Relaxed structures: Zr2S3Te

In Zr2S3Te, every Zr atom was replaced by Mo or Sn. Each began in the structure of Zr2S3Te, and the atoms and the lattice relaxed within its symmetry.

Zr2S3Te (P3m1), relaxed in LDA (VASP):
{"group": "P3m1", "cell": {"a": 3.646, "c": 11.881}, "sites": [["S", "1a", 0, 0, 0.6281], ["S", "1c", "2/3", "1/3", 0.3859], ["S", "1c", "2/3", "1/3", 0.8616], ["Te", "1a", 0, 0, 0.1412], ["Zr", "1b", "1/3", "2/3", 0.5075], ["Zr", "1b", "1/3", "2/3", 0.9756]]}

Zr2S3Te (P3m1), relaxed in BEEF-vdW (VASP):
{"group": "P3m1", "cell": {"a": 3.76, "c": 13.109}, "sites": [["S", "1a", 0, 0, 0.6165], ["S", "1c", "2/3", "1/3", 0.3994], ["S", "1c", "2/3", "1/3", 0.8742], ["Te", "1a", 0, 0, 0.1261], ["Zr", "1b", "1/3", "2/3", 0.5081], ["Zr", "1b", "1/3", "2/3", 0.9757]]}

Zr2S3Te (P3m1), relaxed in rev-vdW-DF2 (CP2K):
{"group": "P3m1", "cell": {"a": 3.725, "c": 12.183}, "sites": [["S", "1a", 0, 0, 0.6272], ["S", "1c", "2/3", "1/3", 0.3897], ["S", "1c", "2/3", "1/3", 0.8628], ["Te", "1a", 0, 0, 0.137], ["Zr", "1b", "1/3", "2/3", 0.5091], ["Zr", "1b", "1/3", "2/3", 0.9742]]}

Mo2S3Te (P3m1), unstable to distortion according to a learned potential, relaxed in r2SCAN+rVV10 (our DFT code):
{"group": "P3m1", "cell": {"a": 3.285, "c": 12.596}, "sites": [["Mo", "1b", "1/3", "2/3", 0.514], ["Mo", "1b", "1/3", "2/3", 0.9716], ["S", "1a", 0, 0, 0.6339], ["S", "1c", "2/3", "1/3", 0.3936], ["S", "1c", "2/3", "1/3", 0.8559], ["Te", "1a", 0, 0, 0.1311]]}

Mo2S3Te (P3m1), unstable to distortion according to a learned potential, relaxed in rVV10 (our DFT code):
{"group": "P3m1", "cell": {"a": 3.333, "c": 12.604}, "sites": [["Mo", "1b", "1/3", "2/3", 0.5135], ["Mo", "1b", "1/3", "2/3", 0.9716], ["S", "1a", 0, 0, 0.6348], ["S", "1c", "2/3", "1/3", 0.3916], ["S", "1c", "2/3", "1/3", 0.8545], ["Te", "1a", 0, 0, 0.1341]]}

Mo2S3Te (P3m1), unstable to distortion according to a learned potential, relaxed in BEEF-vdW (VASP):
{"group": "P3m1", "cell": {"a": 3.291, "c": 13.407}, "sites": [["Mo", "1b", "1/3", "2/3", 0.51], ["Mo", "1b", "1/3", "2/3", 0.9762], ["S", "1a", 0, 0, 0.6244], ["S", "1c", "2/3", "1/3", 0.3953], ["S", "1c", "2/3", "1/3", 0.8655], ["Te", "1a", 0, 0, 0.1285]]}

Sn2S3Te (P3m1), relaxed in BEEF-vdW (VASP):
{"group": "P3m1", "cell": {"a": 3.811, "c": 13.361}, "sites": [["S", "1a", 0, 0, 0.6168], ["S", "1c", "2/3", "1/3", 0.3993], ["S", "1c", "2/3", "1/3", 0.8699], ["Sn", "1b", "1/3", "2/3", 0.5085], ["Sn", "1b", "1/3", "2/3", 0.9786], ["Te", "1a", 0, 0, 0.1269]]}

Sn2S3Te (P3m1), relaxed in rev-vdW-DF2 (CP2K):
{"group": "P3m1", "cell": {"a": 3.852, "c": 11.94}, "sites": [["S", "1a", 0, 0, 0.6351], ["S", "1c", "2/3", "1/3", 0.3881], ["S", "1c", "2/3", "1/3", 0.851], ["Sn", "1b", "1/3", "2/3", 0.513], ["Sn", "1b", "1/3", "2/3", 0.9744], ["Te", "1a", 0, 0, 0.1384]]}

Sn2S3Te (P3m1), held on the lattice of Zr2S3Te, relaxed in r2SCAN+rVV10 (our DFT code):
{"group": "P3m1", "cell": {"a": 3.744, "c": 12.258}, "sites": [["S", "1a", 0, 0, 0.6264], ["S", "1c", "2/3", "1/3", 0.3917], ["S", "1c", "2/3", "1/3", 0.8606], ["Sn", "1b", "1/3", "2/3", 0.5097], ["Sn", "1b", "1/3", "2/3", 0.9783], ["Te", "1a", 0, 0, 0.1332]]}

Sn2S3Te (P3m1), held on the lattice of Zr2S3Te, relaxed in rVV10 (our DFT code):
{"group": "P3m1", "cell": {"a": 3.767, "c": 12.233}, "sites": [["S", "1a", 0, 0, 0.6322], ["S", "1c", "2/3", "1/3", 0.3881], ["S", "1c", "2/3", "1/3", 0.8521], ["Sn", "1b", "1/3", "2/3", 0.5111], ["Sn", "1b", "1/3", "2/3", 0.9731], ["Te", "1a", 0, 0, 0.1433]]}

Sn2S3Te (P3m1), held on the lattice of Zr2S3Te, relaxed in BEEF-vdW (VASP):
{"group": "P3m1", "cell": {"a": 3.76, "c": 13.114}, "sites": [["S", "1a", 0, 0, 0.6193], ["S", "1c", "2/3", "1/3", 0.3955], ["S", "1c", "2/3", "1/3", 0.8669], ["Sn", "1b", "1/3", "2/3", 0.508], ["Sn", "1b", "1/3", "2/3", 0.9785], ["Te", "1a", 0, 0, 0.1319]]}
